Relaxed structures: CdSiCS

In CdSiCS, every Cd atom was replaced by Zn or Hg. Each began in the structure of CdSiCS, and the atoms and the lattice relaxed within its symmetry.

ZnSiCS (P3m1), held on the lattice of CdSiCS, relaxed in PBEsol (VASP):
{"group": "P3m1", "cell": {"a": 3.333, "c": 6.425}, "sites": [["C", "1a", 0, 0, 0.8899], ["S", "1c", "2/3", "1/3", 0.3411], ["Si", "1c", "2/3", "1/3", 0.9691], ["Zn", "1a", 0, 0, 0.5498]]}
